Relaxed structures: PtCu2

In PtCu2, every Pt atom was replaced by Co or Ni. Each began in the structure of PtCu2, and the atoms and the lattice relaxed within its symmetry.

PtCu2 (I4/mmm), relaxed in PBEsol (Quantum ESPRESSO):
{"group": "I4/mmm", "cell": {"a": 2.775, "c": 9.764}, "sites": [["Cu", "4e", 0, 0, 0.3257], ["Pt", "2a", 0, 0, 0]]}

CoCu2 (I4/mmm), spin-polarized, relaxed in PBEsol (Quantum ESPRESSO):
{"group": "I4/mmm", "cell": {"a": 2.449, "c": 11.006}, "sites": [["Co", "2a", 0, 0, 0], ["Cu", "4e", 0, 0, 0.3344]]}

NiCu2 (I4/mmm), relaxed in PBEsol (Quantum ESPRESSO):
{"group": "I4/mmm", "cell": {"a": 2.488, "c": 10.569}, "sites": [["Cu", "4e", 0, 0, 0.3353], ["Ni", "2a", 0, 0, 0]]}

NiCu2 (I4/mmm), held on the lattice of PtCu2, relaxed in PBEsol (Quantum ESPRESSO):
{"group": "I4/mmm", "cell": {"a": 2.774, "c": 9.771}, "sites": [["Cu", "4e", 0, 0, 0.3362], ["Ni", "2a", 0, 0, 0]]}
